Relaxed structures: In5P2As3

One point defect at a time was put into In5P2As3: In vacancy (next to 4 As); In interstitial; O interstitial. The perfect cell has 30 atoms. Its lattice was held, and the atoms relaxed.

A neutral In vacancy (next to 4 As) in In5P2As3 (Imm2), 30-atom cell, relaxed in PBE:
29
Lattice="-6.0879 -4.3109 0 6.0879 -8.6218 0 -3.0439 -2.1554 10.7812" pbc="T T T"
As 0.019 -8.618 0
In 4.602 -6.552 0
In -1.514 -6.382 0
As -0.215 -4.029 0
As -0.146 -0.259 0
As -2.835 -2.179 1.882
In 1.4 -4.293 2.136
In 1.567 -8.725 2.206
As -3.063 -6.457 2.199
As 3.023 -6.46 2.179
In -4.604 -4.225 2.155
P 0.022 -8.634 4.322
P -6.074 -4.31 4.342
P -0.003 -4.301 4.337
In -1.54 -2.15 4.269
In -1.477 -10.785 4.364
In -1.468 -6.466 4.363
In -4.512 -8.622 6.418
In 1.567 -8.629 6.418
P -3.047 -6.457 6.444
P -3.03 -2.155 6.439
P -3.022 -10.789 6.459
In -4.584 -4.306 6.512
In -1.477 -10.881 8.575
As -6.107 -8.613 8.582
As -0.021 -8.615 8.602
In -7.648 -6.38 8.627
In -1.644 -6.449 8.646
As -5.879 -4.334 8.9

A neutral In interstitial in In5P2As3 (Imm2), 30-atom cell, relaxed in PBE:
31
Lattice="-6.0879 -4.3109 0 6.0879 -8.6218 0 -3.0439 -2.1554 10.7812" pbc="T T T"
In -1.329 -11.03 0
As 0.033 -8.624 0
In -1.377 -6.252 0
As -5.93 -4.526 0
In 3.024 -4.347 0
As 0.089 -4.127 0
In -1.673 -2.137 0
As 3.022 -10.771 2.244
In 1.48 -8.607 2.242
As -3.007 -6.471 2.209
As 3.058 -6.46 2.208
In -4.575 -4.326 2.288
In 1.358 -4.283 2.486
P -0.036 -12.923 4.335
In -1.481 -10.767 4.378
P 0.003 -8.63 4.351
In -1.477 -6.515 4.354
In -1.522 -2.108 4.408
P -0.137 -4.312 4.51
P -3.181 -6.468 6.271
P -3.041 -10.786 6.43
P 3.008 -10.767 6.446
In -4.521 -8.67 6.427
In 1.563 -8.611 6.404
In -4.566 -4.263 6.373
In -1.686 -6.438 8.295
As -0.022 -12.926 8.537
In -1.564 -10.763 8.54
In -7.619 -6.481 8.494
As -6.051 -8.627 8.573
As 0.014 -8.615 8.574

A neutral O interstitial in In5P2As3 (Imm2), 30-atom cell, relaxed in PBE:
31
Lattice="-6.0879 -4.3109 0 6.0879 -8.6218 0 -3.0439 -2.1554 10.7812" pbc="T T T"
In 4.526 -6.505 0.015
As -0.054 -8.622 0.053
As -0.013 -4.332 0.067
In -1.581 -2.19 0.084
As -0.021 -0.046 0.102
As -3.004 -6.448 2.095
In 1.504 -8.682 2.227
As 3.047 -6.509 2.227
In 1.586 -4.295 2.19
In -4.623 -4.35 2.342
As -3.051 -2.213 2.292
In -1.123 -6.478 3.947
P 0.125 -4.264 4.278
In -1.489 -10.83 4.396
P 0.044 -8.713 4.359
P -6.133 -4.366 4.445
In -1.501 -2.233 4.461
O -2.5 -5.908 5.406
In -4.525 -8.655 6.41
In 1.589 -8.641 6.443
P -3.054 -10.795 6.46
P -3.1 -2.207 6.511
In -4.729 -4.244 6.619
P -3.287 -6.381 6.703
As -6.141 -8.648 8.519
In -1.638 -10.735 8.624
As -0.011 -8.631 8.59
In -7.718 -6.508 8.637
In -1.603 -6.493 8.653
As -0.16 -12.916 8.758
In -4.631 -8.617 10.677
